Relaxed structures: Ga5AlAs6

One point defect at a time was put into Ga5AlAs6: Ga vacancy (site 1 of 2); As vacancy (site 1 of 3); Ga-on-As antisite (site 2 of 3). The perfect cell has 36 atoms. Its lattice was held, and the atoms relaxed.

A neutral Ga vacancy (site 1 of 2) in Ga5AlAs6 (P31m), 36-atom cell, relaxed in r2SCAN:
35
Lattice="3.4603 -5.9934 6.5878 3.4603 5.9934 6.5878 -6.9206 0 6.5878" pbc="T T T"
Al -0.003 0.006 0.043
As 0.053 -0.092 2.502
Ga -2.266 -0.012 3.295
Ga 1.143 1.957 3.295
As 1.161 -2.011 5.517
As -2.3 -0.003 5.765
As 1.153 1.991 5.765
Al 0.048 -0.083 6.544
Ga 0.045 -3.915 6.556
Ga -3.451 -2 6.633
Ga 3.368 -1.997 6.556
Ga -3.46 1.996 6.593
Ga 3.458 1.988 6.633
Ga 0.001 3.994 6.593
As 0.001 -3.985 9.037
As 3.451 -1.994 9.037
As 0.006 -0.01 9.03
As -3.581 -1.997 9.088
As -3.46 1.999 9.058
As 3.52 2.103 9.088
As -0.001 3.996 9.058
Ga -2.343 -3.962 9.887
Ga 1.154 -1.998 9.89
Ga -2.341 -0.03 9.884
Ga 4.602 0.048 9.887
Ga 1.196 2.012 9.884
Ga -2.307 3.996 9.906
As -2.311 -3.987 12.356
As 1.155 -2.001 12.351
As -2.314 -0.008 12.353
As 4.608 0.008 12.356
As 1.164 2 12.353
As -2.304 3.991 12.36
Al 0 0 13.179
As 0 0.001 15.645

A neutral Ga vacancy (site 1 of 2) in Ga5AlAs6 (P31m), 36-atom cell, relaxed in PBEsol:
35
Lattice="3.4564 -5.9867 6.5763 3.4564 5.9867 6.5763 -6.9128 0 6.5763" pbc="T T T"
Al -0.001 0.001 0.066
As 0.104 -0.18 2.535
Ga -2.244 -0.012 3.281
Ga 1.132 1.938 3.281
As 1.164 -2.016 5.416
As -2.299 -0.01 5.755
As 1.158 1.986 5.755
Ga 0.053 -3.895 6.54
Ga 3.347 -1.993 6.54
Al 0.059 -0.102 6.524
Ga -3.453 -1.997 6.646
Ga -3.456 1.992 6.58
Ga 3.456 1.992 6.646
Ga 0.003 3.989 6.58
As 0.001 -3.981 9.018
As 3.447 -1.991 9.018
As 0.005 -0.009 9.012
As -3.458 1.993 9.042
As 0.003 3.991 9.042
As -3.678 -1.995 9.106
As 3.566 2.188 9.106
Ga -2.35 -3.939 9.862
Ga 1.152 -1.996 9.871
Ga -2.348 -0.047 9.858
Ga 4.586 0.065 9.862
Ga 1.215 2.01 9.858
Ga -2.304 3.991 9.887
As -2.313 -3.982 12.335
As 1.155 -2.001 12.329
As -2.321 -0.004 12.331
As 4.605 0.012 12.335
As 1.164 2.008 12.331
As -2.301 3.985 12.335
Al -0.001 0.002 13.154
As -0.003 0.005 15.622

A neutral As vacancy (site 1 of 3) in Ga5AlAs6 (P31m), 36-atom cell, relaxed in r2SCAN:
{"group": "R3m", "cell": {"a": 11.987, "c": 19.763}, "sites": [["Al", "3a", 0, 0, 0.0185], ["Al", "3a", 0, 0, 0.3321], ["Al", "3a", 0, 0, 0.6672], ["As", "3a", 0, 0, 0.4569], ["As", "3a", 0, 0, 0.7921], ["As", "9b", 0.2173, 0.1086, 0.9634], ["As", "9b", 0.2199, 0.11, 0.2868], ["As", "9b", 0.2212, 0.1106, 0.6241], ["As", "18c", 0.0005, 0.3334, 0.1243], ["Ga", "9b", 0.2086, 0.1043, 0.1597], ["Ga", "9b", 0.2194, 0.1097, 0.8372], ["Ga", "9b", 0.2215, 0.1108, 0.4995], ["Ga", "18c", 0.0007, 0.3315, 0.3324]]}

A neutral As vacancy (site 1 of 3) in Ga5AlAs6 (P31m), 36-atom cell, relaxed in PBEsol:
{"group": "R3m", "cell": {"a": 11.973, "c": 19.729}, "sites": [["Al", "3a", 0, 0, 0.0276], ["Al", "3a", 0, 0, 0.3313], ["Al", "3a", 0, 0, 0.667], ["As", "3a", 0, 0, 0.4563], ["As", "3a", 0, 0, 0.7922], ["As", "9b", 0.2143, 0.1072, 0.9651], ["As", "9b", 0.2201, 0.11, 0.2853], ["As", "9b", 0.2212, 0.1106, 0.6237], ["As", "18c", 0.0003, 0.3328, 0.4574], ["Ga", "9b", 0.2073, 0.1036, 0.1578], ["Ga", "9b", 0.2184, 0.1092, 0.8385], ["Ga", "9b", 0.2214, 0.1107, 0.4991], ["Ga", "18c", 0.0006, 0.3315, 0.3319]]}

A neutral Ga-on-As antisite (site 2 of 3) in Ga5AlAs6 (P31m), 36-atom cell, relaxed in r2SCAN:
36
Lattice="3.4603 -5.9934 6.5878 3.4603 5.9934 6.5878 -6.9206 0 6.5878" pbc="T T T"
As -0.002 0.003 2.407
Ga 1.144 -1.982 3.309
Ga -2.283 -0.01 3.288
Ga 1.15 1.972 3.288
Ga 1.169 -2.024 5.686
As -2.289 -0.014 5.745
As 1.157 1.975 5.745
Ga -3.462 1.99 6.589
Ga 0.008 3.993 6.589
Ga -0.003 -3.959 6.652
Ga 3.43 -1.977 6.652
Al -0.008 0.013 6.651
As -3.473 -1.999 9.006
As -3.456 1.99 9.048
As 3.468 2.008 9.006
As 0.005 3.988 9.048
As -0.016 -4.018 9.092
As 3.487 -1.995 9.092
As -0.001 0.002 9.089
Ga -2.329 -3.973 9.892
Ga 1.163 -2.015 9.898
Ga -2.323 -0.025 9.882
Ga 4.605 0.03 9.892
Ga 1.184 2 9.882
Ga -2.306 3.994 9.876
As -2.322 -3.963 12.347
As -2.308 -0.013 12.338
As 4.594 0.029 12.347
As 1.165 1.992 12.338
As -2.309 4 12.331
As 1.159 -2.008 12.357
Ga -3.456 1.988 13.148
Ga 0.006 3.987 13.148
Al 0.003 -0.006 13.184
As -0.002 0.004 15.642
Al -0.01 0.017 19.727

A neutral Ga-on-As antisite (site 2 of 3) in Ga5AlAs6 (P31m), 36-atom cell, relaxed in PBEsol:
36
Lattice="3.4564 -5.9867 6.5763 3.4564 5.9867 6.5763 -6.9128 0 6.5763" pbc="T T T"
As -0.002 0.004 2.401
Ga 1.141 -1.976 3.3
Ga -2.281 -0.012 3.283
Ga 1.15 1.969 3.283
Ga 1.171 -2.029 5.673
As -2.284 -0.015 5.735
As 1.155 1.97 5.735
Ga -0.001 -3.948 6.646
Ga 3.42 -1.973 6.646
Al 0.001 -0.001 6.638
Ga -3.458 1.984 6.576
Ga 0.011 3.986 6.576
As -3.473 -1.996 8.987
As -3.452 1.987 9.031
As 3.465 2.01 8.987
As 0.005 3.983 9.031
As -0.019 -4.014 9.081
As 3.485 -1.991 9.081
As -0.001 0.001 9.079
Ga -2.33 -3.965 9.877
Ga 1.163 -2.014 9.882
Ga -2.322 -0.027 9.863
Ga 4.599 0.035 9.877
Ga 1.184 1.998 9.863
Ga -2.303 3.989 9.857
As -2.32 -3.95 12.328
As 1.16 -2.009 12.338
As -2.309 -0.017 12.316
As 4.581 0.034 12.328
As 1.169 1.991 12.316
As -2.306 3.994 12.308
Ga -3.452 1.984 13.121
Ga 0.008 3.982 13.121
Al 0.003 -0.005 13.159
As -0.003 0.005 15.619
Al -0.012 0.021 19.685
